Relaxed structures: FePt

In FePt, a fraction x of the Pt atoms was replaced by Ni. Every composition used one cell of 8 atoms with 4 of these sites, and the atoms and the lattice relaxed.

FePt (P4/mmm), spin-polarized, relaxed in r2SCAN (GPAW):
{"group": "P4/mmm", "cell": {"a": 2.74, "c": 3.738}, "sites": [["Fe", "1a", 0, 0, 0], ["Pt", "1d", 0.5, 0.5, 0.5]]}

Fe2NiPt (P4/mmm), spin-polarized, relaxed in PBEsol (VASP):
{"group": "P4/mmm", "cell": {"a": 3.631, "c": 3.678}, "sites": [["Fe", "2f", 0, 0.5, 0], ["Ni", "1b", 0, 0, 0.5], ["Pt", "1d", 0.5, 0.5, 0.5]]}

Fe2NiPt (P4/mmm), spin-polarized, relaxed in r2SCAN (GPAW):
{"group": "P4/mmm", "cell": {"a": 3.697, "c": 3.716}, "sites": [["Fe", "2f", 0, 0.5, 0], ["Ni", "1b", 0, 0, 0.5], ["Pt", "1d", 0.5, 0.5, 0.5]]}

FeNi (P4/mmm), spin-polarized, relaxed in r2SCAN (GPAW):
{"group": "P4/mmm", "cell": {"a": 2.521, "c": 3.539}, "sites": [["Fe", "1a", 0, 0, 0], ["Ni", "1d", 0.5, 0.5, 0.5]]}
